Relaxed structures: SnSiO4

In SnSiO4, one O atom in 16 (3-fold site) was replaced by N or F. All runs used one cell of 24 atoms, in which the atoms and the lattice relaxed.

N substituting for O (3-fold site) in SnSiO4 (Cmmm), 1 in 16, spin-polarized, relaxed in PBEsol (GPAW):
{"group": "Imm2", "cell": {"a": 6.465, "b": 11.85, "c": 6.303}, "sites": [["N", "2b", 0, 0.5, 0.7215], ["O", "2a", 0, 0, 0.2818], ["O", "2a", 0, 0, 0.7167], ["O", "2b", 0, 0.5, 0.2796], ["O", "4d", 0, 0.2484, 0.7181], ["O", "4d", 0, 0.25, 0.2817], ["O", "8e", 0.1767, 0.1246, 0.9993], ["O", "8e", 0.1778, 0.3737, 0.0007], ["Si", "2a", 0, 0, 0.9987], ["Si", "2b", 0, 0.5, 0.0052], ["Si", "4d", 0, 0.249, 0.999], ["Sn", "4d", 0, 0.125, 0.4994], ["Sn", "4d", 0, 0.3746, 0.5001]]}

F substituting for O (3-fold site) in SnSiO4 (Cmmm), 1 in 16, relaxed in PBEsol (GPAW):
{"group": "Imm2", "cell": {"a": 6.479, "b": 11.778, "c": 6.46}, "sites": [["F", "2b", 0, 0.5, 0.2561], ["O", "2a", 0, 0, 0.2823], ["O", "2a", 0, 0, 0.7179], ["O", "2b", 0, 0.5, 0.7221], ["O", "4d", 0, 0.2468, 0.7229], ["O", "4d", 0, 0.2509, 0.282], ["O", "8e", 0.1765, 0.1237, 0.0015], ["O", "8e", 0.1768, 0.3752, 0.9986], ["Si", "2a", 0, 0, 0.0003], ["Si", "2b", 0, 0.5, 0.9834], ["Si", "4d", 0, 0.2499, 0.0025], ["Sn", "4d", 0, 0.1245, 0.4989], ["Sn", "4d", 0, 0.3723, 0.5123]]}
